Trigonal PbAl2SiO6 from first principles

PbAl2SiO6 was derived from PbAl2GeO6 (P-3m1; itself made from InGaO3 by substitution) by replacing Ge by Si.

VASP relaxed the cell in PBE+D3(BJ), with PBE PAW potentials (O, Al, Si, Pb_d), a 520 eV cutoff, Gaussian smearing of 0.1 eV. That geometry also served for LAK (VASP).

Computing times, on virtual CPUs of a shared server
Method | k-points | One run
PBE+D3(BJ) (VASP) | 11×11×2 | 1.8 min on 1 CPU
LAK (VASP) | 11×11×2 | 4.6 min on 2 CPUs
HSE06 (VASP) | 6×6×1 | 6.4 min on 4 CPUs
One run is the wall time to compute the 10-atom cell from scratch, at fixed geometry with those k-points, plus any analysis of its bands, orbitals and charges, which differs between methods.

A machine-learned potential finds that this structure, once disturbed, distorts and gains at least 177 meV per atom. Spin-orbit coupling is left out of the properties listed below, though the crystal holds Pb.

The crystal is trigonal (P-3m1). Its primitive cell in JSON:
{"lattice_angstrom": [[3.0001, 0.0, 0.0], [-1.5001, 2.5982, 0.0], [0.0, 0.0, 14.7344]], "species": ["O", "O", "O", "O", "O", "O", "Al", "Al", "Si", "Pb"], "fractional": [[0.3333, 0.6667, 0.4439], [0.6667, 0.3333, 0.8823], [0.6667, 0.3333, 0.5561], [0.3333, 0.6667, 0.1177], [0.0, 0.0, 0.2725], [0.0, 0.0, 0.7275], [0.6667, 0.3333, 0.7669], [0.3333, 0.6667, 0.2331], [0.0, 0.0, 0.5], [0.0, 0.0, 0.0]]}

Al has 4 O at 1.70 to 1.83 Å; Si has 6 O at 1.92 Å.

Property | Method and value
Band gap (eV) | PBE+D3(BJ) gives 0.00, LAK gives 0.19
Formation energy (eV/atom) | PBE+D3(BJ) gives −2.115
Volume per atom (Å³) | PBE+D3(BJ) gives 11.49

It has no band gap in PBE+D3(BJ).